Crystal record: NaCuPdH4 (I-4m2)

NaCuPdH4 was derived from Na2PdH4 (I4/mmm) by replacing 50% of the Na by Ag in an ordered pattern, then replacing Ag by Cu.

Method
PBE: plane-wave DFT (GPAW), gave the structure
PET-OMAD-S: machine-learned potential, relaxed for itself

Computing times, on virtual CPUs of a shared server
Method | k-points | One run
PBE (GPAW) | 10×10×10 | 1.7 min on 2 CPUs
SCAN (VASP) | 10×10×10 | not given
PET-OMAD-S | n/a | under 1 s on 1 CPU
One run is the wall time to compute the 7-atom cell from scratch, at fixed geometry with those k-points, plus any analysis of its bands, orbitals and charges, which differs between methods.

A machine-learned potential finds that this structure, once disturbed, distorts and gains at least 92 meV per atom. The density of states is a broadened average over interpolated bands, and can be 20% or more from the value at the Fermi level itself. The orbitals' densities at the program's own Fermi level add up to more than the PBE density of states. Two such values in three are over 10% too low, and some by half.

Structure
The crystal is tetragonal (I-4m2). Its primitive cell in fractional coordinates:
a, b, c = 4.578, 4.578, 4.578 Å; α, β, γ = 114.51°, 114.51°, 99.8°
H 0.2371 0.2371 0.4742
H 0.7629 0.7629 0.5258
H 0.2371 0.7629 0
H 0.7629 0.2371 0
Cu 0.75 0.25 0.5
Na 0.25 0.75 0.5
Pd 0 0 0

Stability
At 0 K, PET-OMAD-S finds it unstable, with imaginary vibration at the zone centre (down to 538i cm⁻¹). In PBE it is unstable against its elements.

Properties
Method | Formation energy (eV/atom) | Volume per atom (Å³) | Density of states at E_F (states/eV per atom)
PBE | 0.054 | 10.33 | 0.06
PET-OMAD-S | 0.003 | 9.52 | n/a

It has no band gap in PBE.